Computed properties of Au3In3Sn2 (Pmm2)

The starting structure is that of In (I4/mmm), with 3/8 of the In replaced by Au and 1/4 of the In replaced by Sn in one ordered arrangement.

Structure relaxed by PBEsol in our DFT code. Relaxed separately: the machine-learned potential PET-MAD-S 1.6.

Computing times, on virtual CPUs of a shared AMD EPYC server
Method | k-points | One run
PBEsol (our DFT code) | 11×12×3 | 57 s on 2 CPUs
r2SCAN (VASP) | 11×12×3 | not given
r2SCAN-L (VASP) | 11×12×3 | not given
HSE06 (our DFT code) | 10×11×3 | 3.7 min on 8 CPUs
PET-MAD-S 1.6 | n/a | under 1 s on 1 CPU
One run is the wall time to compute the 8-atom cell from scratch, at fixed geometry with those k-points, plus any analysis of its bands, orbitals and charges, which differs between methods.

The relaxed crystal lies within 0.1 Å of the higher symmetry P4mm. In a test of crystals so near a higher symmetry, about one in twenty had stopped over 1 meV per atom short of its minimum. The density of states is a broadened average over interpolated bands, and can be 20% or more from the value at the Fermi level itself.

The crystal is orthorhombic (Pmm2). Its primitive cell in POSCAR format:
Au3In3Sn2
1.0
3.3688 0 0.0667
0 3.3383 0
-0.314 0 15.8678
In Sn Au
3 2 3
Direct
0 0 0.2972
0.5 0.5 0.1495
0 0 0.7019
0 0 0.0004
0.5 0.5 0.8527
0 0 0.4994
0.5 0.5 0.401
0.5 0.5 0.5979

Method | Formation energy (eV/atom) | Volume per atom (Å³) | Density of states at E_F (states/eV per atom) | Highest phonon at Γ (cm⁻¹)
PBEsol | −0.037 | 22.31 | 0.41 | 118
PET-MAD-S 1.6 | 0.026 | 22.86 | n/a | 111

It has no band gap in PBEsol. It has none in HSE06 either.

At 0 K, PBEsol finds a vibration that is very soft or unstable.